Monoclinic Cu2C2O2BrCl from first principles

This crystal was modelled from CuCOCl (Pmn21) by replacing 50% of the Cl by Br in an ordered pattern.

Structure relaxed by HSE06+D3 in the program VASP. Relaxed separately: r2SCAN+D3(BJ) (our DFT code) and the machine-learned potential MACE-MPA-0+D3(BJ).

Computing times, on virtual CPUs of a shared AMD EPYC server
Method | k-points | One run
HSE06+D3 (VASP) | 4×2×3 | not given
r2SCAN+D3(BJ) (our DFT code) | 7×3×5 | 58 s on 1 CPU
SCAN (VASP) | 7×3×5 | not given
MVS (VASP) | 7×3×5 | not given
RS-DDH (VASP) | 4×2×3 | not given
MACE-MPA-0+D3(BJ) | n/a | under 1 s on 1 CPU
One run is the wall time to compute the 8-atom cell from scratch, at fixed geometry with those k-points, plus any analysis of its bands, orbitals and charges, which differs between methods. One run of RS-DDH (VASP) leaves out the run for its permittivity. Semilocal runs correct the energies, forces and stresses of HSE06+D3 (VASP) for a coarse k-mesh, and a single run's time leaves them out.

The formation energy's elemental references include the Br2 molecule and diamond-cubic C. HSE06+D3 (VASP): In tests on layered crystals, this functional mostly had a layer's own lattice within 1%, but put the layers 2 to 3% too far apart. The HSE06+D3 k-mesh is coarse, which can put its gap about 0.05 eV off.

The crystal is monoclinic (Pm). Its primitive cell in POSCAR format:
Cu2C2O2BrCl
1.0
3.808 0 0
0 8.2542 -0.0001
0 0.0001 5.1132
C O Br Cl Cu
2 2 1 1 2
Direct
0 0.3249 0.8024
0.5 0.6767 0.2876
0 0.4355 0.6704
0.5 0.5565 0.1796
0 0.8766 0.797
0.5 0.1214 0.2927
0 0.1465 0.0156
0.5 0.862 0.4851

Property | Method and value
Band gap (eV) | HSE06+D3 gives 3.74, r2SCAN+D3(BJ) gives 2.58
Formation energy (eV/atom) | r2SCAN+D3(BJ) gives −0.648, MACE-MPA-0+D3(BJ) gives −0.615
Volume per atom (Å³) | HSE06+D3 gives 20.09, r2SCAN+D3(BJ) gives 18.60, MACE-MPA-0+D3(BJ) gives 19.36
Bulk modulus (GPa) | MACE-MPA-0+D3(BJ) gives 19
Harmonic-mean electron mass (m_e) | r2SCAN+D3(BJ) gives 1.457

In HSE06+D3 the gap is indirect; the valence edge is mainly Cu d and Br p; the conduction edge is mainly C p and O p. The hybrid RS-DDH in the program VASP disagrees on the band gap, giving 5.01 eV. The Bethe-Salpeter method HSE06+BSE in the program VASP has no result, as it failed a test of convergence.

At 0 K, HSE06+D3 finds no imaginary vibration at the zone centre.